Crystal record: Co3Sn4 (C2/m)

The starting structure is a calculated one from the Alexandria database (agm002144082).

Method
The geometry is from PBEsol (VASP, 450 eV cutoff) under symmetry constraints. Single-point runs followed with r2SCAN (VASP) and EV93 (VASP).

Computing times, on virtual CPUs of a shared AMD EPYC server
Method | k-points | One run
PBEsol (VASP) | 9×9×7 | 3.3 min on 16 CPUs
EV93 (VASP) | 9×9×7 | 4.4 min on 8 CPUs
r2SCAN (VASP) | 9×9×7 | 17 min on 16 CPUs
One run is the wall time to compute the 7-atom cell from scratch, at fixed geometry with those k-points, plus any analysis of its bands, orbitals and charges, which differs between methods.

EV93 is Engel and Vosko's GGA, whose exchange was fitted to atoms' potentials and not to energies. The density of states is a broadened average over interpolated bands, and can be 20% or more from the value at the Fermi level itself. The spins were started parallel.

Structure
{"space_group": "C2/m (No. 12)", "abc_angstrom": [12.153, 3.989, 5.157], "angles": [90, 105.68, 90], "sites": [["Co", "2a", 0, 0, 0], ["Co", "4i", 0.217, 0, 0.3412], ["Sn", "4i", 0.1698, 0, 0.8132], ["Sn", "4i", 0.5745, 0, 0.3063]]}

Properties
Method | Formation energy (eV/atom) | Spin moment per atom (μB) | Volume per atom (Å³) | Density of states within 0.4 eV of E_F (states/eV per atom)
PBEsol | −0.123 | 0.14 | 17.19 | 0.95
r2SCAN | n/a | 0.31 | n/a | 0.74
EV93 | n/a | 0.21 | n/a | 0.87

It has no band gap in PBEsol, and the states at the Fermi level are mainly Co d.